Relaxed structures: LiCoSO4F

In LiCoSO4F, one Co atom in 4 (site 1 of 2) was replaced by Mn, Fe or Bi. All runs used one cell of 32 atoms, in which the atoms and the lattice relaxed.

LiCoSO4F (P-1), spin-polarized, relaxed in r2SCAN:
{"group": "P-1", "cell": {"a": 5.16, "b": 5.412, "c": 7.196, "alpha": 106.44, "beta": 108.12, "gamma": 99.31}, "sites": [["Co", "1a", 0, 0, 0], ["Co", "1b", 0, 0, 0.5], ["F", "2i", 0.1284, 0.9187, 0.2597], ["Li", "2i", 0.2823, 0.6499, 0.3043], ["O", "2i", 0.0876, 0.6461, 0.8298], ["O", "2i", 0.2868, 0.7844, 0.5997], ["O", "2i", 0.3191, 0.3633, 0.6445], ["O", "2i", 0.4024, 0.231, 0.0725], ["S", "2i", 0.3228, 0.6447, 0.7525]]}

LiCoSO4F (P-1), spin-polarized, relaxed in PBEsol:
{"group": "P-1", "cell": {"a": 5.161, "b": 5.379, "c": 7.188, "alpha": 106.65, "beta": 107.83, "gamma": 99.44}, "sites": [["Co", "1a", 0, 0, 0], ["Co", "1b", 0, 0, 0.5], ["F", "2i", 0.1247, 0.9179, 0.2571], ["Li", "2i", 0.2842, 0.6507, 0.3033], ["O", "2i", 0.0856, 0.6476, 0.8309], ["O", "2i", 0.2869, 0.7884, 0.599], ["O", "2i", 0.315, 0.3598, 0.6413], ["O", "2i", 0.4019, 0.231, 0.0734], ["S", "2i", 0.3212, 0.6461, 0.7518]]}

LiCoSO4F (P-1), spin-polarized, relaxed in r2SCAN+rVV10:
{"group": "P-1", "cell": {"a": 5.139, "b": 5.391, "c": 7.125, "alpha": 106.25, "beta": 108.18, "gamma": 99.64}, "sites": [["Co", "1a", 0, 0, 0], ["Co", "1b", 0, 0, 0.5], ["F", "2i", 0.1342, 0.9216, 0.2616], ["Li", "2i", 0.2855, 0.6521, 0.3054], ["O", "2i", 0.0841, 0.6434, 0.8309], ["O", "2i", 0.2891, 0.7876, 0.6025], ["O", "2i", 0.3192, 0.3636, 0.6449], ["O", "2i", 0.4024, 0.2306, 0.0659], ["S", "2i", 0.3227, 0.6451, 0.7553]]}

LiCoSO4F (P-1), spin-polarized, relaxed in HSE12:
{"group": "P-1", "cell": {"a": 5.156, "b": 5.433, "c": 7.284, "alpha": 106.76, "beta": 108.32, "gamma": 98.32}, "sites": [["Co", "1a", 0, 0, 0], ["Co", "1b", 0, 0, 0.5], ["F", "2i", 0.1222, 0.9139, 0.2583], ["Li", "2i", 0.2751, 0.645, 0.3033], ["O", "2i", 0.0946, 0.6492, 0.8288], ["O", "2i", 0.2791, 0.7733, 0.5947], ["O", "2i", 0.3228, 0.3633, 0.6473], ["O", "2i", 0.4022, 0.2317, 0.0833], ["S", "2i", 0.3235, 0.642, 0.7489]]}

LiCoSO4F (P-1), spin-polarized, relaxed in HSE06:
{"group": "P-1", "cell": {"a": 5.168, "b": 5.442, "c": 7.298, "alpha": 106.74, "beta": 108.32, "gamma": 98.35}, "sites": [["Co", "1a", 0, 0, 0], ["Co", "1b", 0, 0, 0.5], ["F", "2i", 0.1222, 0.914, 0.2583], ["Li", "2i", 0.2755, 0.6452, 0.3035], ["O", "2i", 0.0943, 0.6491, 0.8289], ["O", "2i", 0.2801, 0.7744, 0.5951], ["O", "2i", 0.3226, 0.3631, 0.647], ["O", "2i", 0.4019, 0.232, 0.0827], ["S", "2i", 0.3236, 0.6422, 0.7491]]}

Mn substituting for Co (site 1 of 2) in LiCoSO4F (P-1), 1 in 4, spin-polarized, relaxed in r2SCAN:
{"group": "P-1", "cell": {"a": 6.899, "b": 7.478, "c": 7.763, "alpha": 116.16, "beta": 92.28, "gamma": 90.53}, "sites": [["Co", "1h", 0.5, 0.5, 0.5], ["Co", "2i", 0.2479, 0.7453, 0.2517], ["F", "2i", 0.1071, 0.7578, 0.0277], ["F", "2i", 0.3921, 0.7326, 0.4747], ["Li", "2i", 0.1915, 0.5273, 0.8413], ["Li", "2i", 0.3151, 0.9686, 0.664], ["Mn", "1a", 0, 0, 0], ["O", "2i", 0.0221, 0.3052, 0.659], ["O", "2i", 0.0476, 0.8617, 0.6874], ["O", "2i", 0.2238, 0.3729, 0.4505], ["O", "2i", 0.2319, 0.0489, 0.4541], ["O", "2i", 0.2694, 0.4458, 0.0489], ["O", "2i", 0.289, 0.118, 0.0419], ["O", "2i", 0.4488, 0.6358, 0.8068], ["O", "2i", 0.4873, 0.201, 0.8434], ["S", "2i", 0.1085, 0.2154, 0.4663], ["S", "2i", 0.3991, 0.2833, 0.0352]]}

Mn substituting for Co (site 1 of 2) in LiCoSO4F (P-1), 1 in 4, spin-polarized, relaxed in PBEsol:
{"group": "P-1", "cell": {"a": 6.864, "b": 7.507, "c": 7.744, "alpha": 116.28, "beta": 91.92, "gamma": 90.47}, "sites": [["Co", "1h", 0.5, 0.5, 0.5], ["Co", "2i", 0.2481, 0.7448, 0.2522], ["F", "2i", 0.1078, 0.7603, 0.0287], ["F", "2i", 0.3907, 0.7296, 0.4743], ["Li", "2i", 0.1897, 0.5275, 0.8414], ["Li", "2i", 0.3167, 0.9686, 0.6644], ["Mn", "1a", 0, 0, 0], ["O", "2i", 0.0199, 0.3043, 0.6605], ["O", "2i", 0.0475, 0.863, 0.689], ["O", "2i", 0.2256, 0.3717, 0.4508], ["O", "2i", 0.234, 0.0466, 0.4537], ["O", "2i", 0.2676, 0.448, 0.0503], ["O", "2i", 0.2878, 0.1185, 0.0408], ["O", "2i", 0.4481, 0.6348, 0.805], ["O", "2i", 0.4897, 0.2021, 0.842], ["S", "2i", 0.1092, 0.2136, 0.4657], ["S", "2i", 0.3991, 0.285, 0.036]]}

Mn substituting for Co (site 1 of 2) in LiCoSO4F (P-1), 1 in 4, spin-polarized, relaxed in r2SCAN+rVV10:
{"group": "P-1", "cell": {"a": 6.845, "b": 7.405, "c": 7.718, "alpha": 115.69, "beta": 92.34, "gamma": 90.51}, "sites": [["Co", "1h", 0.5, 0.5, 0.5], ["Co", "2i", 0.248, 0.7453, 0.2518], ["F", "2i", 0.1034, 0.7553, 0.0274], ["F", "2i", 0.3966, 0.7356, 0.4751], ["Li", "2i", 0.1892, 0.5258, 0.8419], ["Li", "2i", 0.3177, 0.97, 0.6636], ["Mn", "1a", 0, 0, 0], ["O", "2i", 0.0219, 0.3054, 0.6582], ["O", "2i", 0.0519, 0.8615, 0.6883], ["O", "2i", 0.2201, 0.3764, 0.4462], ["O", "2i", 0.2333, 0.0501, 0.4519], ["O", "2i", 0.2678, 0.4446, 0.0513], ["O", "2i", 0.2928, 0.1146, 0.0464], ["O", "2i", 0.4447, 0.6356, 0.8056], ["O", "2i", 0.4872, 0.201, 0.8443], ["S", "2i", 0.1069, 0.2168, 0.4642], ["S", "2i", 0.4006, 0.282, 0.0374]]}

Mn substituting for Co (site 1 of 2) in LiCoSO4F (P-1), 1 in 4, spin-polarized, relaxed in HSE12:
{"group": "P-1", "cell": {"a": 6.975, "b": 7.539, "c": 7.804, "alpha": 116.99, "beta": 92.34, "gamma": 90.7}, "sites": [["Co", "1h", 0.5, 0.5, 0.5], ["Co", "2i", 0.2477, 0.7457, 0.2514], ["F", "2i", 0.1125, 0.7596, 0.0271], ["F", "2i", 0.386, 0.7305, 0.475], ["Li", "2i", 0.1963, 0.5291, 0.8408], ["Li", "2i", 0.3097, 0.9669, 0.6636], ["Mn", "1a", 0, 0, 0], ["O", "2i", 0.0236, 0.3065, 0.6596], ["O", "2i", 0.0415, 0.8612, 0.6852], ["O", "2i", 0.2268, 0.0479, 0.4577], ["O", "2i", 0.2287, 0.3675, 0.4566], ["O", "2i", 0.2745, 0.447, 0.0449], ["O", "2i", 0.2837, 0.1234, 0.0361], ["O", "2i", 0.4549, 0.6367, 0.8095], ["O", "2i", 0.486, 0.1991, 0.8427], ["S", "2i", 0.1101, 0.2145, 0.4697], ["S", "2i", 0.3973, 0.284, 0.0315]]}

Mn substituting for Co (site 1 of 2) in LiCoSO4F (P-1), 1 in 4, spin-polarized, relaxed in HSE06:
{"group": "P-1", "cell": {"a": 6.987, "b": 7.554, "c": 7.822, "alpha": 116.99, "beta": 92.33, "gamma": 90.69}, "sites": [["Co", "1h", 0.5, 0.5, 0.5], ["Co", "2i", 0.2478, 0.7456, 0.2514], ["F", "2i", 0.1123, 0.7597, 0.0273], ["F", "2i", 0.3861, 0.7304, 0.4749], ["Li", "2i", 0.1962, 0.5291, 0.8409], ["Li", "2i", 0.3098, 0.967, 0.6636], ["Mn", "1a", 0, 0, 0], ["O", "2i", 0.0234, 0.3067, 0.6597], ["O", "2i", 0.0417, 0.8612, 0.6854], ["O", "2i", 0.2274, 0.048, 0.4576], ["O", "2i", 0.2286, 0.3681, 0.4566], ["O", "2i", 0.274, 0.447, 0.045], ["O", "2i", 0.2837, 0.1228, 0.0359], ["O", "2i", 0.4547, 0.6368, 0.8094], ["O", "2i", 0.4861, 0.199, 0.8425], ["S", "2i", 0.1101, 0.2146, 0.4695], ["S", "2i", 0.3973, 0.2839, 0.0316]]}

Fe substituting for Co (site 1 of 2) in LiCoSO4F (P-1), 1 in 4, spin-polarized, relaxed in r2SCAN:
{"group": "P-1", "cell": {"a": 6.879, "b": 7.456, "c": 7.693, "alpha": 115.84, "beta": 92.64, "gamma": 90.03}, "sites": [["Co", "1h", 0.5, 0.5, 0.5], ["Co", "2i", 0.2482, 0.7478, 0.2511], ["F", "2i", 0.105, 0.7651, 0.0237], ["F", "2i", 0.3929, 0.7343, 0.4765], ["Fe", "1a", 0, 0, 0], ["Li", "2i", 0.1892, 0.5308, 0.8356], ["Li", "2i", 0.3143, 0.9686, 0.6675], ["O", "2i", 0.02, 0.303, 0.6584], ["O", "2i", 0.0489, 0.8613, 0.691], ["O", "2i", 0.2207, 0.3757, 0.4517], ["O", "2i", 0.2331, 0.0494, 0.4528], ["O", "2i", 0.2661, 0.4488, 0.0475], ["O", "2i", 0.2862, 0.1209, 0.0428], ["O", "2i", 0.4506, 0.635, 0.8061], ["O", "2i", 0.4856, 0.2026, 0.8427], ["S", "2i", 0.1073, 0.2158, 0.4648], ["S", "2i", 0.3962, 0.285, 0.0351]]}

Fe substituting for Co (site 1 of 2) in LiCoSO4F (P-1), 1 in 4, spin-polarized, relaxed in PBEsol:
{"group": "P-1", "cell": {"a": 6.844, "b": 7.484, "c": 7.667, "alpha": 115.91, "beta": 92.37, "gamma": 90.28}, "sites": [["Co", "1h", 0.5, 0.5, 0.5], ["Co", "2i", 0.2492, 0.748, 0.2515], ["F", "2i", 0.1064, 0.7691, 0.0229], ["F", "2i", 0.3919, 0.7311, 0.4763], ["Fe", "1a", 0, 0, 0], ["Li", "2i", 0.188, 0.5308, 0.835], ["Li", "2i", 0.3168, 0.9679, 0.665], ["O", "2i", 0.0177, 0.3003, 0.6572], ["O", "2i", 0.0479, 0.866, 0.6963], ["O", "2i", 0.2216, 0.3751, 0.4504], ["O", "2i", 0.2365, 0.0479, 0.4513], ["O", "2i", 0.2627, 0.4506, 0.0483], ["O", "2i", 0.2808, 0.1213, 0.0419], ["O", "2i", 0.4516, 0.6354, 0.8052], ["O", "2i", 0.4846, 0.2029, 0.841], ["S", "2i", 0.1088, 0.2134, 0.463], ["S", "2i", 0.3938, 0.2868, 0.0353]]}

Fe substituting for Co (site 1 of 2) in LiCoSO4F (P-1), 1 in 4, spin-polarized, relaxed in r2SCAN+rVV10:
{"group": "P-1", "cell": {"a": 6.823, "b": 7.388, "c": 7.647, "alpha": 64.64, "beta": 87.26, "gamma": 90.0}, "sites": [["Co", "1h", 0.5, 0.5, 0.5], ["Co", "2i", 0.2483, 0.7478, 0.7488], ["F", "2i", 0.1017, 0.7626, 0.9768], ["F", "2i", 0.397, 0.7371, 0.523], ["Fe", "1a", 0, 0, 0], ["Li", "2i", 0.1866, 0.5295, 0.164], ["Li", "2i", 0.3171, 0.97, 0.3329], ["O", "2i", 0.0201, 0.3025, 0.3423], ["O", "2i", 0.053, 0.8613, 0.308], ["O", "2i", 0.2172, 0.379, 0.5523], ["O", "2i", 0.2349, 0.0505, 0.5496], ["O", "2i", 0.264, 0.4477, 0.9501], ["O", "2i", 0.2898, 0.1181, 0.9523], ["O", "2i", 0.4467, 0.6344, 0.1951], ["O", "2i", 0.485, 0.203, 0.1565], ["S", "2i", 0.1059, 0.2169, 0.5373], ["S", "2i", 0.3973, 0.2841, 0.9626]]}

Fe substituting for Co (site 1 of 2) in LiCoSO4F (P-1), 1 in 4, spin-polarized, relaxed in HSE12:
{"group": "P-1", "cell": {"a": 6.958, "b": 7.513, "c": 7.74, "alpha": 116.72, "beta": 92.63, "gamma": 90.26}, "sites": [["Co", "1h", 0.5, 0.5, 0.5], ["Co", "2i", 0.2481, 0.7479, 0.251], ["F", "2i", 0.1106, 0.7666, 0.024], ["F", "2i", 0.387, 0.7322, 0.4765], ["Fe", "1a", 0, 0, 0], ["Li", "2i", 0.1944, 0.5324, 0.836], ["Li", "2i", 0.3087, 0.9669, 0.667], ["O", "2i", 0.0212, 0.3053, 0.6592], ["O", "2i", 0.0428, 0.8603, 0.6883], ["O", "2i", 0.226, 0.3704, 0.4581], ["O", "2i", 0.2273, 0.0485, 0.4568], ["O", "2i", 0.2721, 0.4496, 0.0435], ["O", "2i", 0.281, 0.1257, 0.0363], ["O", "2i", 0.4565, 0.6363, 0.8088], ["O", "2i", 0.4849, 0.2001, 0.842], ["S", "2i", 0.1087, 0.2152, 0.4685], ["S", "2i", 0.395, 0.2853, 0.0313]]}

Fe substituting for Co (site 1 of 2) in LiCoSO4F (P-1), 1 in 4, spin-polarized, relaxed in HSE06:
{"group": "P-1", "cell": {"a": 6.97, "b": 7.529, "c": 7.757, "alpha": 116.72, "beta": 92.62, "gamma": 90.22}, "sites": [["Co", "1h", 0.5, 0.5, 0.5], ["Co", "2i", 0.2481, 0.7479, 0.251], ["F", "2i", 0.1103, 0.7668, 0.024], ["F", "2i", 0.3872, 0.7321, 0.4765], ["Fe", "1a", 0, 0, 0], ["Li", "2i", 0.1943, 0.5324, 0.836], ["Li", "2i", 0.3088, 0.9671, 0.6671], ["O", "2i", 0.0209, 0.3055, 0.6594], ["O", "2i", 0.0429, 0.8603, 0.6885], ["O", "2i", 0.2258, 0.371, 0.4582], ["O", "2i", 0.2278, 0.0486, 0.4568], ["O", "2i", 0.2716, 0.4497, 0.0436], ["O", "2i", 0.2812, 0.1252, 0.0361], ["O", "2i", 0.4563, 0.6364, 0.8086], ["O", "2i", 0.4852, 0.2, 0.8418], ["S", "2i", 0.1087, 0.2153, 0.4684], ["S", "2i", 0.395, 0.2853, 0.0313]]}

Bi substituting for Co (site 1 of 2) in LiCoSO4F (P-1), 1 in 4, spin-polarized, relaxed in r2SCAN:
{"group": "P-1", "cell": {"a": 7.024, "b": 7.58, "c": 8.058, "alpha": 117.46, "beta": 92.59, "gamma": 91.56}, "sites": [["Bi", "1a", 0, 0, 0], ["Co", "1h", 0.5, 0.5, 0.5], ["Co", "2i", 0.2472, 0.7335, 0.2576], ["F", "2i", 0.1047, 0.7368, 0.0286], ["F", "2i", 0.3906, 0.7264, 0.4751], ["Li", "2i", 0.2014, 0.5068, 0.8548], ["Li", "2i", 0.3274, 0.9705, 0.6474], ["O", "2i", 0.0328, 0.3093, 0.6573], ["O", "2i", 0.0524, 0.8727, 0.6761], ["O", "2i", 0.2223, 0.3595, 0.4376], ["O", "2i", 0.2303, 0.0479, 0.4551], ["O", "2i", 0.275, 0.4304, 0.0508], ["O", "2i", 0.3179, 0.1084, 0.0402], ["O", "2i", 0.4341, 0.6296, 0.8139], ["O", "2i", 0.4931, 0.2023, 0.8442], ["S", "2i", 0.1123, 0.2129, 0.4697], ["S", "2i", 0.4155, 0.2811, 0.0327]]}

Bi substituting for Co (site 1 of 2) in LiCoSO4F (P-1), 1 in 4, spin-polarized, relaxed in PBEsol:
{"group": "P-1", "cell": {"a": 6.982, "b": 7.617, "c": 8.048, "alpha": 117.64, "beta": 92.13, "gamma": 91.38}, "sites": [["Bi", "1a", 0, 0, 0], ["Co", "1h", 0.5, 0.5, 0.5], ["Co", "2i", 0.2477, 0.7333, 0.258], ["F", "2i", 0.1054, 0.7395, 0.0307], ["F", "2i", 0.389, 0.7228, 0.4731], ["Li", "2i", 0.1996, 0.5067, 0.855], ["Li", "2i", 0.3303, 0.9697, 0.6473], ["O", "2i", 0.0303, 0.3079, 0.6593], ["O", "2i", 0.0521, 0.8723, 0.6761], ["O", "2i", 0.226, 0.3581, 0.4395], ["O", "2i", 0.2323, 0.0445, 0.4543], ["O", "2i", 0.2728, 0.434, 0.0535], ["O", "2i", 0.3175, 0.11, 0.0396], ["O", "2i", 0.4338, 0.628, 0.8117], ["O", "2i", 0.4952, 0.2046, 0.8433], ["S", "2i", 0.1135, 0.2111, 0.4701], ["S", "2i", 0.4154, 0.2839, 0.0339]]}

Bi substituting for Co (site 1 of 2) in LiCoSO4F (P-1), 1 in 4, spin-polarized, relaxed in r2SCAN+rVV10:
{"group": "P-1", "cell": {"a": 6.983, "b": 7.478, "c": 8.0, "alpha": 116.98, "beta": 92.5, "gamma": 91.84}, "sites": [["Bi", "1a", 0, 0, 0], ["Co", "1h", 0.5, 0.5, 0.5], ["Co", "2i", 0.2478, 0.7336, 0.2581], ["F", "2i", 0.1016, 0.7332, 0.0287], ["F", "2i", 0.3964, 0.7309, 0.4758], ["Li", "2i", 0.1996, 0.5039, 0.8563], ["Li", "2i", 0.3291, 0.9733, 0.6473], ["O", "2i", 0.0312, 0.3108, 0.6569], ["O", "2i", 0.0576, 0.8725, 0.6766], ["O", "2i", 0.2175, 0.3647, 0.4335], ["O", "2i", 0.2301, 0.05, 0.4531], ["O", "2i", 0.2744, 0.4284, 0.0541], ["O", "2i", 0.3218, 0.1044, 0.0459], ["O", "2i", 0.4301, 0.6286, 0.8113], ["O", "2i", 0.4935, 0.202, 0.846], ["S", "2i", 0.1095, 0.2152, 0.468], ["S", "2i", 0.4175, 0.2796, 0.036]]}

Bi substituting for Co (site 1 of 2) in LiCoSO4F (P-1), 1 in 4, spin-polarized, relaxed in HSE12:
{"group": "P-1", "cell": {"a": 7.109, "b": 7.651, "c": 8.101, "alpha": 118.12, "beta": 92.77, "gamma": 91.72}, "sites": [["Bi", "1a", 0, 0, 0], ["Co", "1h", 0.5, 0.5, 0.5], ["Co", "2i", 0.2445, 0.7329, 0.2567], ["F", "2i", 0.1078, 0.7399, 0.0227], ["F", "2i", 0.3877, 0.7244, 0.4822], ["Li", "2i", 0.2063, 0.5117, 0.8551], ["Li", "2i", 0.3252, 0.97, 0.6474], ["O", "2i", 0.0398, 0.3112, 0.6572], ["O", "2i", 0.0416, 0.8709, 0.6748], ["O", "2i", 0.2285, 0.0464, 0.4591], ["O", "2i", 0.2328, 0.3527, 0.4421], ["O", "2i", 0.2756, 0.4317, 0.0464], ["O", "2i", 0.3105, 0.1142, 0.0352], ["O", "2i", 0.4441, 0.6272, 0.8139], ["O", "2i", 0.4901, 0.2035, 0.8459], ["S", "2i", 0.118, 0.2112, 0.4724], ["S", "2i", 0.4103, 0.2833, 0.0299]]}

Bi substituting for Co (site 1 of 2) in LiCoSO4F (P-1), 1 in 4, spin-polarized, relaxed in HSE06:
{"group": "P-1", "cell": {"a": 7.125, "b": 7.668, "c": 8.126, "alpha": 118.15, "beta": 92.86, "gamma": 91.68}, "sites": [["Bi", "1a", 0, 0, 0], ["Co", "1h", 0.5, 0.5, 0.5], ["Co", "2i", 0.2451, 0.7328, 0.2567], ["F", "2i", 0.1086, 0.7403, 0.0232], ["F", "2i", 0.3872, 0.7238, 0.4818], ["Li", "2i", 0.2067, 0.5117, 0.8553], ["Li", "2i", 0.3245, 0.9697, 0.6474], ["O", "2i", 0.0403, 0.3114, 0.6569], ["O", "2i", 0.0419, 0.8712, 0.6752], ["O", "2i", 0.2291, 0.0462, 0.4587], ["O", "2i", 0.233, 0.3526, 0.4414], ["O", "2i", 0.2749, 0.4317, 0.0469], ["O", "2i", 0.3105, 0.1138, 0.0352], ["O", "2i", 0.4439, 0.6273, 0.8139], ["O", "2i", 0.4893, 0.2034, 0.8457], ["S", "2i", 0.1183, 0.2111, 0.4721], ["S", "2i", 0.4099, 0.2832, 0.03]]}
